Relaxed structures: NbSe2Cl2

In NbSe2Cl2, one Nb atom in 6 was replaced by Ti, Mo or W. All runs used one cell of 30 atoms, in which the atoms and the lattice relaxed.

NbSe2Cl2 (P-1), relaxed in r2SCAN+D3(BJ):
{"group": "P-1", "cell": {"a": 6.347, "b": 6.539, "c": 7.292, "alpha": 66.94, "beta": 68.49, "gamma": 60.98}, "sites": [["Cl", "2i", 0.1598, 0.9868, 0.7834], ["Cl", "2i", 0.4226, 0.8536, 0.2176], ["Nb", "2i", 0.128, 0.2427, 0.9999], ["Se", "2i", 0.0844, 0.6044, 0.6671], ["Se", "2i", 0.2677, 0.454, 0.1455]]}

Ti substituting for Nb in NbSe2Cl2 (P-1), 1 in 6, spin-polarized, relaxed in r2SCAN+D3(BJ):
30
Lattice="-3.7079 1.7658 6.4971 5.8025 -3.9742 6.509 9.5074 5.7495 -0.038" pbc="T T T"
Cl -0.419 0.42 1.43
Se 7.927 2.884 2.148
Se 4.195 4.644 4.296
Se 10.55 4.64 4.288
Cl -0.141 2.168 5.05
Cl 3.045 1.306 5.07
Cl 9.372 1.328 5.064
Cl 6.183 2.22 5.063
Cl 12.53 2.232 5.054
Se 8.627 4.646 5.506
Se 2.268 4.655 5.513
Se 5.492 -1.133 5.633
Ti 7.381 -2.678 6.501
Nb 1.054 0.382 6.486
Nb 7.392 0.465 6.496
Nb 4.191 3.175 6.479
Nb 10.57 3.183 6.47
Nb 4.218 6.126 6.473
Se 9.282 -1.129 7.366
Se 6.143 4.641 7.429
Se 2.997 -1.086 7.459
Cl -0.93 1.315 7.892
Cl 11.743 1.333 7.894
Cl 5.421 1.351 7.921
Cl 2.222 2.25 7.896
Cl 8.566 2.255 7.895
Se 7.371 -1.112 8.616
Se 1.072 -1.079 8.677
Se 3.694 0.652 10.88
Cl 12.015 3.065 11.578

Ti substituting for Nb in NbSe2Cl2 (P-1), 1 in 6, spin-polarized, relaxed in rVV10:
30
Lattice="-3.7516 1.8101 6.4757 5.858 -4.005 6.4615 9.6084 5.8273 -0.0263" pbc="T T T"
Cl -0.431 0.434 1.447
Se 7.994 2.916 2.185
Se 4.252 4.734 4.244
Se 10.673 4.735 4.23
Cl 3.08 1.342 5.024
Cl 9.474 1.361 5.015
Cl -0.149 2.231 5.005
Cl 6.245 2.278 5.02
Cl 12.656 2.292 5
Se 2.278 4.744 5.479
Se 8.701 4.737 5.464
Se 5.532 -1.123 5.578
Nb 10.674 3.245 6.441
Ti 7.45 -2.691 6.457
Nb 1.06 0.413 6.456
Nb 7.467 0.488 6.463
Nb 4.23 3.235 6.457
Nb 4.262 6.233 6.459
Se 9.388 -1.128 7.344
Se 3.033 -1.083 7.439
Se 6.216 4.719 7.429
Cl -0.946 1.347 7.886
Cl 5.473 1.379 7.915
Cl 11.862 1.367 7.88
Cl 2.235 2.304 7.89
Cl 8.641 2.312 7.878
Se 7.43 -1.114 8.613
Se 1.06 -1.081 8.675
Se 3.738 0.712 10.786
Cl 12.141 3.147 11.504

Mo substituting for Nb in NbSe2Cl2 (P-1), 1 in 6, spin-polarized, relaxed in r2SCAN+D3(BJ) (doubtful: the cells may differ in a second way, such as a distortion that only some of them made, so their differences needn't come from the stated change):
30
Lattice="-3.8005 1.8745 6.607 5.8197 -3.8576 6.4442 9.5765 5.6737 -0.0165" pbc="T T T"
Cl -0.513 0.476 1.573
Se 7.998 2.77 2.164
Se 10.627 4.638 4.285
Se 4.233 4.769 4.423
Cl 0.067 2.227 4.914
Cl 3.144 1.367 5.118
Cl 9.375 1.356 5.06
Cl 12.576 2.284 5.077
Cl 6.232 2.354 5.141
Se 8.67 4.719 5.45
Se 5.409 -0.912 5.516
Se 2.279 4.708 5.597
Nb 1.037 0.495 6.427
Nb 7.382 0.467 6.503
Nb 10.568 3.211 6.472
Nb 4.21 3.236 6.562
Nb 4.167 6.177 6.645
Mo 7.138 -2.401 6.657
Se 9.273 -1.145 7.251
Se 2.92 -1.01 7.49
Se 6.131 4.711 7.568
Cl -1.034 1.445 7.828
Cl 11.755 1.307 7.879
Cl 2.199 2.305 7.923
Cl 8.582 2.294 7.878
Cl 5.422 1.364 7.967
Se 0.954 -0.949 8.642
Se 7.537 -0.945 8.725
Se 3.61 0.713 11.037
Cl 11.985 3.33 11.752

Mo substituting for Nb in NbSe2Cl2 (P-1), 1 in 6, spin-polarized, relaxed in rVV10 (doubtful: the cells may differ in a second way, such as a distortion that only some of them made, so their differences needn't come from the stated change):
30
Lattice="-3.8361 1.9128 6.5767 5.874 -3.8938 6.4024 9.6691 5.7523 -0.0042" pbc="T T T"
Cl -0.534 0.494 1.587
Se 8.059 2.806 2.202
Se 10.743 4.724 4.232
Se 4.29 4.85 4.366
Cl 0.055 2.282 4.863
Cl 9.476 1.387 5.012
Cl 12.697 2.342 5.029
Cl 3.179 1.391 5.074
Cl 6.294 2.408 5.091
Se 8.737 4.805 5.413
Se 5.449 -0.897 5.453
Se 2.289 4.791 5.558
Nb 1.047 0.519 6.399
Nb 10.666 3.268 6.448
Nb 7.458 0.486 6.468
Nb 4.251 3.291 6.536
Mo 7.203 -2.416 6.618
Nb 4.211 6.278 6.623
Se 9.381 -1.15 7.213
Se 2.958 -1.014 7.478
Se 6.206 4.786 7.56
Cl -1.043 1.474 7.82
Cl 11.865 1.334 7.869
Cl 8.656 2.345 7.866
Cl 2.215 2.353 7.917
Cl 5.473 1.387 7.957
Se 0.942 -0.951 8.643
Se 7.609 -0.952 8.726
Se 3.665 0.749 10.933
Cl 12.108 3.4 11.672

W substituting for Nb in NbSe2Cl2 (P-1), 1 in 6, spin-polarized, relaxed in r2SCAN+D3(BJ):
30
Lattice="-3.6599 1.7272 6.5149 5.731 -3.9997 6.5603 9.3912 5.7414 -0.0662" pbc="T T T"
Cl -0.348 0.501 1.374
Se 7.792 2.9 2.136
Se 4.254 4.576 4.32
Se 10.368 4.607 4.297
Cl 2.978 1.24 5.094
Cl 9.249 1.296 5.066
Cl 6.121 2.124 5.107
Cl -0.198 2.168 5.103
Cl 12.361 2.192 5.051
Se 2.154 4.584 5.522
Se 8.461 4.605 5.545
Se 5.406 -1.17 5.606
Nb 4.139 6.057 6.448
Nb 1.034 0.337 6.531
Nb 7.339 0.319 6.534
Nb 4.138 3.137 6.487
Nb 10.414 3.137 6.478
W 7.331 -2.584 6.555
Se 9.351 -1.152 7.363
Se 2.954 -1.127 7.517
Se 6.073 4.609 7.451
Cl 5.358 1.301 7.938
Cl 11.619 1.334 7.911
Cl -0.93 1.362 7.931
Cl 2.208 2.169 7.943
Cl 8.472 2.181 7.916
Se 7.251 -1.153 8.659
Se 1.014 -1.126 8.719
Se 3.674 0.541 10.902
Cl 11.897 3.068 11.631
